Relaxed structures: TiBr3

In a sheet of TiBr3, one Ti atom in 8 was replaced by Co, Ru or Pb. All runs used one cell of 32 atoms, in which the atoms and the in-plane lattice relaxed.

A sheet of TiBr3, spin-polarized, relaxed in PBEsol:
32
Lattice="12.5062 -0.0042 0 -6.2495 10.8327 0 0 0 15.7788" pbc="T T F"
Br -0.505 0.875 6.396
Br 5.748 0.873 6.396
Br 2.575 2.707 6.396
Br 8.828 2.705 6.396
Br -0.504 4.54 6.396
Br 5.749 4.538 6.396
Br -3.63 6.292 6.396
Br 2.623 6.29 6.396
Br -0.55 8.123 6.396
Br 5.703 8.121 6.396
Br -3.628 9.957 6.396
Br 2.625 9.955 6.396
Ti 1.564 0.902 7.889
Ti 7.817 0.9 7.889
Ti 1.565 4.512 7.889
Ti 7.818 4.51 7.889
Ti -1.561 6.318 7.889
Ti 4.692 6.316 7.889
Ti -1.56 9.929 7.889
Ti 4.693 9.927 7.889
Br 3.632 0.874 9.383
Br 9.885 0.872 9.383
Br 0.554 2.707 9.383
Br 6.807 2.705 9.383
Br -2.62 4.541 9.383
Br 3.633 4.539 9.383
Br 0.507 6.29 9.383
Br 6.76 6.288 9.383
Br -2.571 8.124 9.383
Br 3.682 8.122 9.383
Br -5.745 9.957 9.383
Br 0.509 9.955 9.383

Ru substituting for Ti in a sheet of TiBr3, 1 in 8, spin-polarized, relaxed in PBEsol:
32
Lattice="12.3622 -0.1275 0 -6.2843 10.8931 0 0 0 15.7788" pbc="T T F"
Br -0.5 0.919 6.246
Br 5.662 0.772 6.317
Br 2.552 6.202 6.329
Br 8.673 2.657 6.381
Br 5.61 4.484 6.399
Br -0.586 4.576 6.381
Br 8.68 6.231 6.376
Br -0.626 8.132 6.382
Br 2.394 2.602 6.536
Br 5.567 8.109 6.482
Br -3.751 9.97 6.514
Br 2.581 9.998 6.518
Ru 1.317 0.772 7.9
Ti 7.604 0.871 7.862
Ti 7.712 4.461 7.9
Ti 1.47 4.594 7.905
Ti 4.55 6.165 7.938
Ti -1.656 6.317 7.9
Ti -1.582 9.885 7.896
Ti 4.873 10.083 7.9
Br 3.44 0.789 9.265
Br 9.796 0.779 9.319
Br 0.458 2.674 9.286
Br 3.652 8.142 9.283
Br 6.68 2.631 9.401
Br 9.729 4.414 9.424
Br 6.631 6.197 9.42
Br 0.431 6.299 9.419
Br -2.627 8.114 9.42
Br 3.491 4.534 9.484
Br 0.351 10.016 9.471
Br -5.75 10.019 9.554

Pb substituting for Ti in a sheet of TiBr3, 1 in 8, spin-polarized, relaxed in PBEsol:
32
Lattice="12.9186 -0.0043 0 -6.4556 11.19 0 0 0 15.7788" pbc="T T F"
Br 12.077 0.686 6.326
Br 2.634 3.18 6.326
Br -3.403 10.115 6.326
Br 5.996 0.811 6.425
Br 8.979 2.755 6.448
Br -0.471 4.787 6.425
Br 5.976 4.828 6.448
Br -3.646 6.397 6.448
Br 2.706 6.621 6.37
Br -0.459 8.332 6.37
Br 5.783 8.384 6.425
Br 2.606 10.218 6.37
Ti 8.074 0.784 7.889
Pb 1.615 0.932 7.889
Ti 8.076 4.659 7.889
Ti 1.616 4.848 7.889
Ti -1.487 6.599 7.889
Ti 4.721 6.597 7.889
Ti -1.45 10.163 7.889
Ti 4.686 10.161 7.889
Br 7.171 2.756 9.331
Br -2.743 4.831 9.331
Br 6.88 6.394 9.331
Br 10.152 0.809 9.354
Br 3.704 4.785 9.354
Br 0.528 6.622 9.409
Br 3.694 8.331 9.409
Br -2.547 8.386 9.354
Br 0.631 10.219 9.409
Br 4.071 0.689 9.453
Br 0.597 3.18 9.453
Br 6.64 10.112 9.453
